Relaxed structures: NbNi2In

In NbNi2In, every In atom was replaced by Zn or Ga. Each began in the structure of NbNi2In, and the atoms and the lattice relaxed within its symmetry.

NbNi2In (P4/mmm), relaxed in PBE (CP2K):
{"group": "P4/mmm", "cell": {"a": 3.187, "c": 6.125}, "sites": [["In", "1a", 0, 0, 0], ["Nb", "1b", 0, 0, 0.5], ["Ni", "2h", 0.5, 0.5, 0.2846]]}

NbNi2Zn (P4/mmm), relaxed in PBE (CP2K):
{"group": "P4/mmm", "cell": {"a": 2.769, "c": 6.939}, "sites": [["Nb", "1b", 0, 0, 0.5], ["Ni", "2h", 0.5, 0.5, 0.2324], ["Zn", "1a", 0, 0, 0]]}

NbNi2Ga (P4/mmm), relaxed in PBE (CP2K):
{"group": "P4/mmm", "cell": {"a": 2.82, "c": 6.743}, "sites": [["Ga", "1a", 0, 0, 0], ["Nb", "1b", 0, 0, 0.5], ["Ni", "2h", 0.5, 0.5, 0.2245]]}
